Relaxed structures: Mg2SiO4

In Mg2SiO4, one Mg atom in 12 (site 2 of 2) was replaced by Co, Ni or Ge. All runs used one cell of 42 atoms, in which the atoms and the lattice relaxed.

Co substituting for Mg (site 2 of 2) in Mg2SiO4 (P-3m1), 1 in 12, spin-polarized, relaxed in HSE06:
{"group": "P-1", "cell": {"a": 7.627, "b": 7.633, "c": 7.634, "alpha": 84.9, "beta": 84.93, "gamma": 84.85}, "sites": [["Co", "1b", 0, 0, 0.5], ["Mg", "1a", 0, 0, 0], ["Mg", "1c", 0, 0.5, 0], ["Mg", "1d", 0.5, 0, 0], ["Mg", "2i", 0.1658, 0.6673, 0.6665], ["Mg", "2i", 0.3322, 0.8338, 0.3328], ["Mg", "2i", 0.3337, 0.3339, 0.8333], ["Mg", "2i", 0.3343, 0.3338, 0.3331], ["O", "2i", 0.0721, 0.2623, 0.4482], ["O", "2i", 0.0738, 0.8838, 0.2599], ["O", "2i", 0.0884, 0.4223, 0.7553], ["O", "2i", 0.1143, 0.7371, 0.925], ["O", "2i", 0.2188, 0.5976, 0.4078], ["O", "2i", 0.2472, 0.911, 0.5787], ["O", "2i", 0.2592, 0.4483, 0.07], ["O", "2i", 0.2637, 0.0748, 0.8854], ["O", "2i", 0.4035, 0.5926, 0.781], ["O", "2i", 0.4083, 0.2192, 0.5967], ["O", "2i", 0.4213, 0.7551, 0.0879], ["O", "2i", 0.4471, 0.0699, 0.2588], ["Si", "2i", 0.0238, 0.6906, 0.3573], ["Si", "2i", 0.3088, 0.6426, 0.9753], ["Si", "2i", 0.3585, 0.0252, 0.6914]]}

Co substituting for Mg (site 2 of 2) in Mg2SiO4 (P-3m1), 1 in 12, spin-polarized, relaxed in PBEsol:
{"group": "P-1", "cell": {"a": 7.627, "b": 7.632, "c": 7.647, "alpha": 84.79, "beta": 84.84, "gamma": 84.54}, "sites": [["Co", "1b", 0, 0, 0.5], ["Mg", "1a", 0, 0, 0], ["Mg", "1c", 0, 0.5, 0], ["Mg", "1d", 0.5, 0, 0], ["Mg", "2i", 0.1645, 0.6692, 0.667], ["Mg", "2i", 0.3312, 0.8359, 0.3332], ["Mg", "2i", 0.3338, 0.3349, 0.3329], ["Mg", "2i", 0.3346, 0.3343, 0.8327], ["O", "2i", 0.0717, 0.4465, 0.2591], ["O", "2i", 0.0756, 0.2627, 0.8863], ["O", "2i", 0.0882, 0.7552, 0.4219], ["O", "2i", 0.1138, 0.9276, 0.7409], ["O", "2i", 0.2204, 0.409, 0.5956], ["O", "2i", 0.2438, 0.5788, 0.911], ["O", "2i", 0.261, 0.0748, 0.4469], ["O", "2i", 0.2612, 0.8876, 0.0743], ["O", "2i", 0.4025, 0.7811, 0.5918], ["O", "2i", 0.4066, 0.5962, 0.22], ["O", "2i", 0.4231, 0.0889, 0.7555], ["O", "2i", 0.4476, 0.2595, 0.0708], ["Si", "2i", 0.0255, 0.3579, 0.691], ["Si", "2i", 0.3085, 0.9775, 0.6426], ["Si", "2i", 0.3565, 0.6913, 0.0242]]}

Co substituting for Mg (site 2 of 2) in Mg2SiO4 (P-3m1), 1 in 12, spin-polarized, relaxed in r2SCAN:
{"group": "P-1", "cell": {"a": 7.621, "b": 7.625, "c": 7.632, "alpha": 84.83, "beta": 84.86, "gamma": 84.71}, "sites": [["Co", "1b", 0, 0, 0.5], ["Mg", "1a", 0, 0, 0], ["Mg", "1c", 0, 0.5, 0], ["Mg", "1d", 0.5, 0, 0], ["Mg", "2i", 0.1653, 0.6678, 0.6665], ["Mg", "2i", 0.3317, 0.8343, 0.3328], ["Mg", "2i", 0.3339, 0.3341, 0.8332], ["Mg", "2i", 0.3345, 0.3338, 0.3331], ["O", "2i", 0.073, 0.2622, 0.4478], ["O", "2i", 0.0734, 0.8843, 0.2593], ["O", "2i", 0.0884, 0.4226, 0.7553], ["O", "2i", 0.1135, 0.7378, 0.9251], ["O", "2i", 0.2191, 0.5974, 0.408], ["O", "2i", 0.2469, 0.9113, 0.5787], ["O", "2i", 0.2592, 0.448, 0.0703], ["O", "2i", 0.2633, 0.0751, 0.8858], ["O", "2i", 0.4037, 0.5928, 0.7806], ["O", "2i", 0.4086, 0.2197, 0.5964], ["O", "2i", 0.4212, 0.7553, 0.088], ["O", "2i", 0.4466, 0.0705, 0.2588], ["Si", "2i", 0.0235, 0.6906, 0.3572], ["Si", "2i", 0.3087, 0.6429, 0.9753], ["Si", "2i", 0.3585, 0.0254, 0.6913]]}

Co substituting for Mg (site 2 of 2) in Mg2SiO4 (P-3m1), 1 in 12, spin-polarized, relaxed in r2SCAN+rVV10:
{"group": "P-1", "cell": {"a": 7.599, "b": 7.604, "c": 7.611, "alpha": 84.73, "beta": 84.75, "gamma": 84.6}, "sites": [["Co", "1b", 0, 0, 0.5], ["Mg", "1a", 0, 0, 0], ["Mg", "1c", 0, 0.5, 0], ["Mg", "1d", 0.5, 0, 0], ["Mg", "2i", 0.1653, 0.6678, 0.6665], ["Mg", "2i", 0.3317, 0.8343, 0.3328], ["Mg", "2i", 0.3339, 0.3341, 0.8332], ["Mg", "2i", 0.3345, 0.3339, 0.3331], ["O", "2i", 0.0734, 0.8848, 0.2588], ["O", "2i", 0.0735, 0.2623, 0.4473], ["O", "2i", 0.0886, 0.4228, 0.7555], ["O", "2i", 0.113, 0.7383, 0.9251], ["O", "2i", 0.2197, 0.5969, 0.408], ["O", "2i", 0.2468, 0.9111, 0.5785], ["O", "2i", 0.2592, 0.4475, 0.0708], ["O", "2i", 0.2628, 0.0751, 0.8863], ["O", "2i", 0.4041, 0.5928, 0.7801], ["O", "2i", 0.4086, 0.2202, 0.5959], ["O", "2i", 0.4213, 0.7555, 0.0882], ["O", "2i", 0.4461, 0.071, 0.2588], ["Si", "2i", 0.0234, 0.6905, 0.3571], ["Si", "2i", 0.3088, 0.643, 0.9754], ["Si", "2i", 0.3584, 0.0252, 0.6912]]}

Ni substituting for Mg (site 2 of 2) in Mg2SiO4 (P-3m1), 1 in 12, spin-polarized, relaxed in HSE06:
{"group": "P-1", "cell": {"a": 7.611, "b": 7.625, "c": 7.632, "alpha": 84.92, "beta": 85.02, "gamma": 84.75}, "sites": [["Mg", "1a", 0, 0, 0], ["Mg", "1c", 0, 0.5, 0], ["Mg", "1d", 0.5, 0, 0], ["Mg", "2i", 0.1647, 0.6685, 0.6664], ["Mg", "2i", 0.3312, 0.8352, 0.3328], ["Mg", "2i", 0.3329, 0.3346, 0.333], ["Mg", "2i", 0.3342, 0.3341, 0.8327], ["Ni", "1b", 0, 0, 0.5], ["O", "2i", 0.0708, 0.4476, 0.2589], ["O", "2i", 0.0752, 0.2636, 0.8855], ["O", "2i", 0.0886, 0.754, 0.4212], ["O", "2i", 0.1138, 0.9271, 0.7378], ["O", "2i", 0.2191, 0.4085, 0.5966], ["O", "2i", 0.2445, 0.5793, 0.9112], ["O", "2i", 0.2588, 0.0725, 0.4475], ["O", "2i", 0.2624, 0.8865, 0.0736], ["O", "2i", 0.4025, 0.7821, 0.5918], ["O", "2i", 0.407, 0.5971, 0.2187], ["O", "2i", 0.4221, 0.0883, 0.7546], ["O", "2i", 0.448, 0.2592, 0.0699], ["Si", "2i", 0.0251, 0.358, 0.6913], ["Si", "2i", 0.3083, 0.9767, 0.642], ["Si", "2i", 0.3572, 0.6915, 0.0241]]}

Ni substituting for Mg (site 2 of 2) in Mg2SiO4 (P-3m1), 1 in 12, spin-polarized, relaxed in PBEsol:
{"group": "P-1", "cell": {"a": 7.607, "b": 7.632, "c": 7.644, "alpha": 84.77, "beta": 84.94, "gamma": 84.45}, "sites": [["Mg", "1a", 0, 0, 0], ["Mg", "1c", 0, 0.5, 0], ["Mg", "1d", 0.5, 0, 0], ["Mg", "2i", 0.1629, 0.6699, 0.6661], ["Mg", "2i", 0.3295, 0.8369, 0.3325], ["Mg", "2i", 0.333, 0.3354, 0.3329], ["Mg", "2i", 0.3349, 0.3347, 0.8321], ["Ni", "1b", 0, 0, 0.5], ["O", "2i", 0.0724, 0.4469, 0.259], ["O", "2i", 0.076, 0.2626, 0.8865], ["O", "2i", 0.0882, 0.7556, 0.4217], ["O", "2i", 0.1117, 0.9284, 0.7387], ["O", "2i", 0.2204, 0.4092, 0.5955], ["O", "2i", 0.2435, 0.5794, 0.9101], ["O", "2i", 0.2576, 0.075, 0.4464], ["O", "2i", 0.2607, 0.8882, 0.0728], ["O", "2i", 0.4029, 0.7819, 0.5914], ["O", "2i", 0.4062, 0.5967, 0.2196], ["O", "2i", 0.4231, 0.0888, 0.7548], ["O", "2i", 0.4471, 0.2595, 0.0708], ["Si", "2i", 0.0253, 0.3575, 0.6909], ["Si", "2i", 0.3077, 0.9779, 0.642], ["Si", "2i", 0.3564, 0.6916, 0.0236]]}

Ni substituting for Mg (site 2 of 2) in Mg2SiO4 (P-3m1), 1 in 12, spin-polarized, relaxed in r2SCAN:
{"group": "P-1", "cell": {"a": 7.603, "b": 7.62, "c": 7.629, "alpha": 84.84, "beta": 84.95, "gamma": 84.62}, "sites": [["Mg", "1a", 0, 0, 0], ["Mg", "1c", 0, 0.5, 0], ["Mg", "1d", 0.5, 0, 0], ["Mg", "2i", 0.1642, 0.6689, 0.6664], ["Mg", "2i", 0.3307, 0.8357, 0.3327], ["Mg", "2i", 0.333, 0.3349, 0.333], ["Mg", "2i", 0.3344, 0.3343, 0.8326], ["Ni", "1b", 0, 0, 0.5], ["O", "2i", 0.0714, 0.4471, 0.2589], ["O", "2i", 0.0755, 0.2632, 0.886], ["O", "2i", 0.0885, 0.7541, 0.4212], ["O", "2i", 0.1132, 0.9274, 0.7384], ["O", "2i", 0.2197, 0.4087, 0.5962], ["O", "2i", 0.2444, 0.5794, 0.9111], ["O", "2i", 0.2588, 0.0734, 0.447], ["O", "2i", 0.2618, 0.8871, 0.0735], ["O", "2i", 0.4027, 0.7818, 0.5917], ["O", "2i", 0.4068, 0.5969, 0.2192], ["O", "2i", 0.4223, 0.0883, 0.7546], ["O", "2i", 0.4476, 0.2592, 0.0703], ["Si", "2i", 0.0252, 0.358, 0.6912], ["Si", "2i", 0.3083, 0.977, 0.642], ["Si", "2i", 0.357, 0.6916, 0.0241]]}

Ni substituting for Mg (site 2 of 2) in Mg2SiO4 (P-3m1), 1 in 12, spin-polarized, relaxed in r2SCAN+rVV10:
{"group": "P-1", "cell": {"a": 7.582, "b": 7.598, "c": 7.607, "alpha": 84.73, "beta": 84.84, "gamma": 84.52}, "sites": [["Mg", "1a", 0, 0, 0], ["Mg", "1c", 0, 0.5, 0], ["Mg", "1d", 0.5, 0, 0], ["Mg", "2i", 0.1642, 0.669, 0.6664], ["Mg", "2i", 0.3307, 0.8358, 0.3327], ["Mg", "2i", 0.3331, 0.3348, 0.333], ["Mg", "2i", 0.3344, 0.3343, 0.8326], ["Ni", "1b", 0, 0, 0.5], ["O", "2i", 0.0718, 0.4466, 0.2588], ["O", "2i", 0.0755, 0.2627, 0.8865], ["O", "2i", 0.0887, 0.7542, 0.4214], ["O", "2i", 0.1127, 0.9275, 0.739], ["O", "2i", 0.2202, 0.4088, 0.5957], ["O", "2i", 0.2442, 0.5793, 0.9109], ["O", "2i", 0.2588, 0.0739, 0.4465], ["O", "2i", 0.2613, 0.8877, 0.0735], ["O", "2i", 0.4032, 0.7813, 0.5916], ["O", "2i", 0.4068, 0.5964, 0.2197], ["O", "2i", 0.4225, 0.0885, 0.7548], ["O", "2i", 0.4471, 0.2592, 0.0708], ["Si", "2i", 0.0251, 0.3579, 0.6911], ["Si", "2i", 0.3084, 0.9772, 0.6421], ["Si", "2i", 0.3569, 0.6915, 0.024]]}

Ge substituting for Mg (site 2 of 2) in Mg2SiO4 (P-3m1), 1 in 12, relaxed in HSE06:
{"group": "P-1", "cell": {"a": 7.663, "b": 7.675, "c": 7.742, "alpha": 85.39, "beta": 84.4, "gamma": 84.93}, "sites": [["Ge", "1d", 0.5, 0, 0], ["Mg", "1a", 0, 0, 0], ["Mg", "1b", 0, 0, 0.5], ["Mg", "1c", 0, 0.5, 0], ["Mg", "2i", 0.1636, 0.6686, 0.6689], ["Mg", "2i", 0.3297, 0.3361, 0.8275], ["Mg", "2i", 0.3331, 0.3354, 0.3387], ["Mg", "2i", 0.3354, 0.8271, 0.3378], ["O", "2i", 0.0708, 0.2583, 0.4489], ["O", "2i", 0.08, 0.8813, 0.2668], ["O", "2i", 0.0843, 0.4244, 0.7524], ["O", "2i", 0.1155, 0.7358, 0.9288], ["O", "2i", 0.2182, 0.5934, 0.4113], ["O", "2i", 0.2411, 0.9112, 0.5756], ["O", "2i", 0.2498, 0.0793, 0.8694], ["O", "2i", 0.2553, 0.4426, 0.0645], ["O", "2i", 0.4018, 0.5945, 0.7818], ["O", "2i", 0.4053, 0.2245, 0.5952], ["O", "2i", 0.4195, 0.7354, 0.0993], ["O", "2i", 0.452, 0.0668, 0.2811], ["Si", "2i", 0.0263, 0.6894, 0.3595], ["Si", "2i", 0.3072, 0.6366, 0.9766], ["Si", "2i", 0.3531, 0.029, 0.6802]]}

Ge substituting for Mg (site 2 of 2) in Mg2SiO4 (P-3m1), 1 in 12, relaxed in PBEsol:
{"group": "P-1", "cell": {"a": 7.68, "b": 7.685, "c": 7.732, "alpha": 85.03, "beta": 84.39, "gamma": 84.77}, "sites": [["Ge", "1d", 0.5, 0, 0], ["Mg", "1a", 0, 0, 0], ["Mg", "1b", 0, 0, 0.5], ["Mg", "1c", 0, 0.5, 0], ["Mg", "2i", 0.1638, 0.6682, 0.6685], ["Mg", "2i", 0.3299, 0.3353, 0.8281], ["Mg", "2i", 0.3329, 0.3362, 0.3367], ["Mg", "2i", 0.3352, 0.8278, 0.3372], ["O", "2i", 0.0716, 0.2581, 0.4484], ["O", "2i", 0.0794, 0.8832, 0.2644], ["O", "2i", 0.0852, 0.4244, 0.7536], ["O", "2i", 0.1146, 0.7361, 0.9286], ["O", "2i", 0.2186, 0.5931, 0.4108], ["O", "2i", 0.2408, 0.9105, 0.575], ["O", "2i", 0.2492, 0.0787, 0.8705], ["O", "2i", 0.2558, 0.4411, 0.0671], ["O", "2i", 0.4025, 0.594, 0.7812], ["O", "2i", 0.4057, 0.2253, 0.5942], ["O", "2i", 0.4201, 0.7359, 0.0999], ["O", "2i", 0.4507, 0.0686, 0.2808], ["Si", "2i", 0.0255, 0.6898, 0.3584], ["Si", "2i", 0.3075, 0.6365, 0.9771], ["Si", "2i", 0.3532, 0.0285, 0.6798]]}

Ge substituting for Mg (site 2 of 2) in Mg2SiO4 (P-3m1), 1 in 12, relaxed in r2SCAN:
{"group": "P-1", "cell": {"a": 7.664, "b": 7.669, "c": 7.732, "alpha": 85.2, "beta": 84.36, "gamma": 84.85}, "sites": [["Ge", "1d", 0.5, 0, 0], ["Mg", "1a", 0, 0, 0], ["Mg", "1b", 0, 0, 0.5], ["Mg", "1c", 0, 0.5, 0], ["Mg", "2i", 0.1637, 0.6684, 0.6686], ["Mg", "2i", 0.3298, 0.3357, 0.8277], ["Mg", "2i", 0.3332, 0.3357, 0.3374], ["Mg", "2i", 0.3354, 0.8274, 0.3375], ["O", "2i", 0.0711, 0.2581, 0.4488], ["O", "2i", 0.0799, 0.8823, 0.2657], ["O", "2i", 0.0844, 0.4241, 0.7528], ["O", "2i", 0.1151, 0.7358, 0.9287], ["O", "2i", 0.2184, 0.5933, 0.4111], ["O", "2i", 0.2411, 0.9111, 0.5753], ["O", "2i", 0.2491, 0.0791, 0.8694], ["O", "2i", 0.2555, 0.4417, 0.0656], ["O", "2i", 0.402, 0.5943, 0.7816], ["O", "2i", 0.4056, 0.2249, 0.5947], ["O", "2i", 0.4195, 0.7348, 0.0998], ["O", "2i", 0.4516, 0.0678, 0.2815], ["Si", "2i", 0.0261, 0.6897, 0.359], ["Si", "2i", 0.3072, 0.6363, 0.9768], ["Si", "2i", 0.3531, 0.0288, 0.6799]]}

Ge substituting for Mg (site 2 of 2) in Mg2SiO4 (P-3m1), 1 in 12, relaxed in r2SCAN+rVV10:
{"group": "P-1", "cell": {"a": 7.644, "b": 7.646, "c": 7.708, "alpha": 85.05, "beta": 84.28, "gamma": 84.75}, "sites": [["Ge", "1d", 0.5, 0, 0], ["Mg", "1a", 0, 0, 0], ["Mg", "1b", 0, 0, 0.5], ["Mg", "1c", 0, 0.5, 0], ["Mg", "2i", 0.1636, 0.6684, 0.6686], ["Mg", "2i", 0.3298, 0.3356, 0.8277], ["Mg", "2i", 0.3332, 0.3358, 0.3368], ["Mg", "2i", 0.3354, 0.8274, 0.3375], ["O", "2i", 0.0716, 0.258, 0.4485], ["O", "2i", 0.08, 0.883, 0.2649], ["O", "2i", 0.0846, 0.4242, 0.7531], ["O", "2i", 0.1147, 0.7361, 0.9288], ["O", "2i", 0.2187, 0.5929, 0.4111], ["O", "2i", 0.2409, 0.9109, 0.5752], ["O", "2i", 0.2486, 0.0791, 0.8697], ["O", "2i", 0.2557, 0.4409, 0.0664], ["O", "2i", 0.4024, 0.5943, 0.7811], ["O", "2i", 0.4057, 0.2256, 0.5942], ["O", "2i", 0.4197, 0.7347, 0.1], ["O", "2i", 0.4511, 0.0683, 0.2817], ["Si", "2i", 0.0259, 0.6897, 0.3587], ["Si", "2i", 0.3073, 0.6363, 0.977], ["Si", "2i", 0.353, 0.0288, 0.6796]]}
